Relaxed structures: Ge

In pure Ge, a fraction x of the Ge atoms was replaced by Si. Every composition used one cell of 8 atoms, and the atoms and the lattice relaxed.

Ge (R-3), relaxed in LDA (CP2K):
{"group": "R-3", "cell": {"a": 9.734, "c": 5.795}, "sites": [["Ge", "6c", 0, 0, 0.2841], ["Ge", "18f", 0.0368, 0.77, 0.24]]}

SiGe7 (R3), relaxed in r2SCAN (VASP):
{"group": "R3", "cell": {"a": 9.807, "c": 5.889}, "sites": [["Ge", "3a", 0, 0, 0.7076], ["Ge", "9b", 0.0333, 0.771, 0.2453], ["Ge", "9b", 0.1031, 0.3982, 0.4217], ["Si", "3a", 0, 0, 0.2913]]}

SiGe7 (R3), relaxed in PBE (GPAW):
{"group": "R3", "cell": {"a": 9.922, "c": 5.952}, "sites": [["Ge", "3a", 0, 0, 0.7083], ["Ge", "9b", 0.0332, 0.7717, 0.2396], ["Ge", "9b", 0.1039, 0.3979, 0.4274], ["Si", "3a", 0, 0, 0.2905]]}

SiGe7 (R3), relaxed in LDA (CP2K):
{"group": "R3", "cell": {"a": 9.663, "c": 5.774}, "sites": [["Ge", "3a", 0, 0, 0.711], ["Ge", "9b", 0.0333, 0.7713, 0.2397], ["Ge", "9b", 0.1039, 0.3985, 0.4272], ["Si", "3a", 0, 0, 0.2883]]}

SiGe (P1), relaxed in r2SCAN (VASP):
8
Lattice="0 5.5668 -1.9264 4.8214 -2.7825 -1.9238 -4.8224 -2.783 -1.9255" pbc="T T T"
Si -0.016 0.029 -4.113
Si 2.395 -2.489 -3.391
Ge 0.959 3.316 -3.36
Si -3.339 -0.854 -3.347
Si -0.927 -3.358 -2.405
Ge 3.386 0.85 -2.391
Ge -2.445 2.48 -2.441
Ge -0.016 0.031 -1.655

SiGe (P1), relaxed in LDA (CP2K):
8
Lattice="0.0003 5.4928 -1.8942 4.7562 -2.7454 -1.8918 -4.7571 -2.7462 -1.8928" pbc="T T T"
Si -0.016 0.026 -4.059
Si 2.368 -2.453 -3.303
Si -3.297 -0.847 -3.261
Ge 0.943 3.277 -3.274
Si -0.914 -3.316 -2.396
Ge 3.342 0.842 -2.384
Ge -2.414 2.45 -2.428
Ge -0.015 0.027 -1.61

Si7Ge (R3), relaxed in r2SCAN (VASP):
{"group": "R3", "cell": {"a": 9.487, "c": 5.68}, "sites": [["Ge", "3a", 0, 0, 0.2827], ["Si", "3a", 0, 0, 0.7173], ["Si", "9b", 0.0383, 0.7668, 0.2519], ["Si", "9b", 0.1012, 0.4011, 0.4148]]}

Si7Ge (R3), relaxed in PBE (GPAW):
{"group": "R3", "cell": {"a": 9.534, "c": 5.693}, "sites": [["Ge", "3a", 0, 0, 0.281], ["Si", "3a", 0, 0, 0.7198], ["Si", "9b", 0.0393, 0.7669, 0.2484], ["Si", "9b", 0.1013, 0.4017, 0.418]]}

Si7Ge (R3), relaxed in LDA (CP2K):
{"group": "R3", "cell": {"a": 9.366, "c": 5.596}, "sites": [["Ge", "3a", 0, 0, 0.2803], ["Si", "3a", 0, 0, 0.7195], ["Si", "9b", 0.0386, 0.7675, 0.2462], ["Si", "9b", 0.1014, 0.4018, 0.4205]]}
